Trigonal Au2Br3 from first principles

Au2Br3 was built from Ag2F3 (R-3c) by replacing Ag by Na, then replacing F by Br, then replacing Na by Au.

Method
The geometry is from PBEsol (Quantum ESPRESSO, 45 Ry cutoff) under symmetry constraints. Values from the machine-learned potential PET-OMat-S follow a separate relaxation.

Computing times, on virtual CPUs of a shared Intel Xeon (Granite Rapids) server
Method | k-points | One run
PBEsol (Quantum ESPRESSO) | 5×5×5 | not given
r2SCAN (our DFT code) | 5×5×5 | 2 min on 2 CPUs
HSEsol (our DFT code) | 3×3×3 | 2.6 min on 1 CPU
PET-OMat-S | n/a | under 1 s on 1 CPU
One run is the wall time to compute the 10-atom cell from scratch, at fixed geometry with those k-points, plus any analysis of its bands, orbitals and charges, which differs between methods.

The cell's proportions changed by 38% as it relaxed. A machine-learned potential finds that this structure, once disturbed, distorts and gains at least 140 meV per atom. The density of states is a broadened average over interpolated bands, and can be 20% or more from the value at the Fermi level itself. The formation energy's elemental references include the Br2 molecule.

Structure
The crystal is trigonal (R-3c). Its primitive cell in extended XYZ format, in Å:
10
Lattice="3.4466 1.9899 6.1118 -3.4466 1.9899 6.1118 0 -3.9798 6.1118" pbc="T T T"
Br -2.305 -0.013 7.64
Br 1.141 2.003 7.64
Br 1.164 -1.99 7.64
Br -1.164 1.99 10.696
Br -1.141 -2.003 10.696
Br 2.305 0.013 10.696
Au 0 0 6.173
Au 0 0 2.994
Au 0 0 15.341
Au 0 0 12.162

Properties
Method | Formation energy (eV/atom) | Volume per atom (Å³) | Density of states at E_F (states/eV per atom)
PBEsol | −0.064 | 25.15 | 0.82
PET-OMat-S | −0.099 | 26.94 | n/a

It has no band gap in PBEsol, and the states at the Fermi level are mainly Br p and Au d.

Stability
At 0 K, PET-OMat-S finds it unstable, with imaginary vibration at the zone centre (down to 65i cm⁻¹).